Relaxed structures: Zn4SSeTe2

In Zn4SSeTe2, a fraction x of the Zn atoms was replaced by Hg. Every composition used one cell of 16 atoms with 8 of these sites, and the atoms and the lattice relaxed.

Zn4SSeTe2 (P-4m2), relaxed in r2SCAN (VASP):
{"group": "P-4m2", "cell": {"a": 4.127, "c": 11.593}, "sites": [["S", "1b", 0.5, 0.5, 0], ["Se", "1c", 0.5, 0.5, 0.5], ["Te", "2e", 0, 0, 0.2437], ["Zn", "2g", 0, 0.5, 0.3808], ["Zn", "2g", 0, 0.5, 0.8938]]}

Zn3HgSSeTe2 (Fmm2), relaxed in PBEsol (VASP):
{"group": "Fmm2", "cell": {"a": 8.354, "b": 8.396, "c": 23.471}, "sites": [["Hg", "4a", 0, 0, 0.0652], ["Hg", "4a", 0, 0, 0.805], ["S", "8c", 0, 0.2337, 0.2466], ["Se", "8c", 0, 0.2427, 0.4972], ["Te", "8d", 0.2297, 0, 0.6312], ["Te", "8d", 0.2361, 0, 0.3748], ["Zn", "4a", 0, 0, 0.3012], ["Zn", "4a", 0, 0, 0.5553], ["Zn", "8b", 0.25, 0.25, 0.1966], ["Zn", "8b", 0.25, 0.25, 0.4403]]}

Zn2Hg2SSeTe2 (Pmm2), relaxed in r2SCAN (VASP):
{"group": "Pmm2", "cell": {"a": 4.246, "b": 4.318, "c": 12.192}, "sites": [["Hg", "1c", 0.5, 0, 0.3805], ["Hg", "1c", 0.5, 0, 0.8929], ["S", "1d", 0.5, 0.5, 0.0128], ["Se", "1d", 0.5, 0.5, 0.5119], ["Te", "1a", 0, 0, 0.2311], ["Te", "1a", 0, 0, 0.7429], ["Zn", "1b", 0, 0.5, 0.1082], ["Zn", "1b", 0, 0.5, 0.6196]]}

Zn2Hg2SSeTe2 (Pmm2), relaxed in PBEsol (VASP):
{"group": "Pmm2", "cell": {"a": 4.216, "b": 4.288, "c": 12.095}, "sites": [["Hg", "1a", 0, 0, 0.3807], ["Hg", "1a", 0, 0, 0.8935], ["S", "1b", 0, 0.5, 0.0121], ["Se", "1b", 0, 0.5, 0.5115], ["Te", "1c", 0.5, 0, 0.2311], ["Te", "1c", 0.5, 0, 0.7433], ["Zn", "1d", 0.5, 0.5, 0.1078], ["Zn", "1d", 0.5, 0.5, 0.62]]}

ZnHg3SSeTe2 (Fmm2), relaxed in PBEsol (VASP):
{"group": "Fmm2", "cell": {"a": 8.681, "b": 8.754, "c": 24.416}, "sites": [["Hg", "4a", 0, 0, 0.4325], ["Hg", "4a", 0, 0, 0.6896], ["Hg", "8b", 0.25, 0.25, 0.0599], ["Hg", "8b", 0.25, 0.25, 0.3037], ["S", "8d", 0.2356, 0, 0.2475], ["Se", "8d", 0.2432, 0, 0.9972], ["Te", "8c", 0, 0.2285, 0.8755], ["Te", "8c", 0, 0.2311, 0.1316], ["Zn", "4a", 0, 0, 0.2014], ["Zn", "4a", 0, 0, 0.9459]]}

Hg4SSeTe2 (P-4m2), relaxed in r2SCAN (VASP):
{"group": "P-4m2", "cell": {"a": 4.484, "c": 12.582}, "sites": [["Hg", "2g", 0, 0.5, 0.3795], ["Hg", "2g", 0, 0.5, 0.8914], ["S", "1b", 0.5, 0.5, 0], ["Se", "1c", 0.5, 0.5, 0.5], ["Te", "2e", 0, 0, 0.244]]}

Hg4SSeTe2 (P-4m2), relaxed in PBEsol (VASP):
{"group": "P-4m2", "cell": {"a": 4.44, "c": 12.502}, "sites": [["Hg", "2g", 0, 0.5, 0.3796], ["Hg", "2g", 0, 0.5, 0.8915], ["S", "1b", 0.5, 0.5, 0], ["Se", "1c", 0.5, 0.5, 0.5], ["Te", "2e", 0, 0, 0.2441]]}
